Relaxed structures: Ga4Sb3Bi

The crystal structure of Ga4Sb3Bi was changed from P-4m2 to P-43m or Amm2. The composition was held, and the atoms and the lattice relaxed within each structure's symmetry.

Ga4Sb3Bi (P-43m), relaxed in PBE (GPAW):
{"group": "P-43m", "cell": {"a": 6.266}, "sites": [["Bi", "1a", 0, 0, 0], ["Ga", "4e", 0.2535, 0.2535, 0.2535], ["Sb", "3c", 0, 0.5, 0.5]]}
